Relaxed structures: LuMnNi4In2

Biaxial strain was applied to LuMnNi4In2 in the (0001) plane. Positive strain is tensile. Indices refer to the conventional cell of the ordered crystal (R-3m). On the cubic axes of the simpler crystal in which Mn and Lu aren't told apart, (0001) is of the type {111}. The atoms and the rest of the lattice relaxed, so that the only stress is the imposed one.

LuMnNi4In2 (R-3m), -0.8% biaxial strain in the (0001) plane, spin-polarized, relaxed in PBE (VASP):
{"group": "R-3m", "cell": {"a": 4.367, "c": 22.007}, "sites": [["In", "6c", 0, 0, 0.2466], ["Lu", "3a", 0, 0, 0], ["Mn", "3b", 0, 0, 0.5], ["Ni", "6c", 0, 0, 0.1275], ["Ni", "6c", 0, 0, 0.3844]]}

LuMnNi4In2 (R-3m), +0.8% biaxial strain in the (0001) plane, spin-polarized, relaxed in PBE (VASP):
{"group": "R-3m", "cell": {"a": 4.437, "c": 21.706}, "sites": [["In", "6c", 0, 0, 0.2474], ["Lu", "3a", 0, 0, 0], ["Mn", "3b", 0, 0, 0.5], ["Ni", "6c", 0, 0, 0.1272], ["Ni", "6c", 0, 0, 0.3831]]}

LuMnNi4In2 (R-3m), +1.6% biaxial strain in the (0001) plane, spin-polarized, relaxed in PBE (VASP):
{"group": "R-3m", "cell": {"a": 4.472, "c": 21.581}, "sites": [["In", "6c", 0, 0, 0.2478], ["Lu", "3a", 0, 0, 0], ["Mn", "3b", 0, 0, 0.5], ["Ni", "6c", 0, 0, 0.1271], ["Ni", "6c", 0, 0, 0.3826]]}

LuMnNi4In2 (R-3m), +1.6% biaxial strain in the (0001) plane, other dimensions held, spin-polarized, relaxed in PBE (VASP):
{"group": "R-3m", "cell": {"a": 4.472, "c": 21.846}, "sites": [["In", "6c", 0, 0, 0.2474], ["Lu", "3a", 0, 0, 0], ["Mn", "3b", 0, 0, 0.5], ["Ni", "6c", 0, 0, 0.1271], ["Ni", "6c", 0, 0, 0.3837]]}
